Relaxed structures: SnSi2O6

One point defect at a time was put into SnSi2O6: Si vacancy; Sn vacancy. The perfect cell has 36 atoms. Its lattice was held, and the atoms relaxed.

A neutral Sn vacancy in SnSi2O6 (C2/c), 36-atom cell, spin-polarized, relaxed in PBEsol (VASP):
{"group": "C2", "cell": {"a": 11.842, "b": 8.942, "c": 9.731, "beta": 121.16}, "sites": [["O", "4c", 0.0181, 0.6162, 0.3746], ["O", "4c", 0.0425, 0.1329, 0.1762], ["O", "4c", 0.0506, 0.9836, 0.6742], ["O", "4c", 0.0553, 0.4421, 0.1737], ["O", "4c", 0.1074, 0.8956, 0.9678], ["O", "4c", 0.1111, 0.339, 0.4656], ["O", "4c", 0.1373, 0.8631, 0.2917], ["O", "4c", 0.1405, 0.3867, 0.7761], ["O", "4c", 0.1961, 0.3144, 0.0664], ["O", "4c", 0.2005, 0.7995, 0.5999], ["O", "4c", 0.2218, 0.6364, 0.0925], ["O", "4c", 0.2395, 0.601, 0.4223], ["Si", "4c", 0.0054, 0.9668, 0.2047], ["Si", "4c", 0.0121, 0.4409, 0.3115], ["Si", "4c", 0.2362, 0.7789, 0.4612], ["Si", "4c", 0.2461, 0.8052, 0.0579], ["Sn", "2a", 0, 0.2731, 0], ["Sn", "4c", 0.2411, 0.978, 0.7437]]}
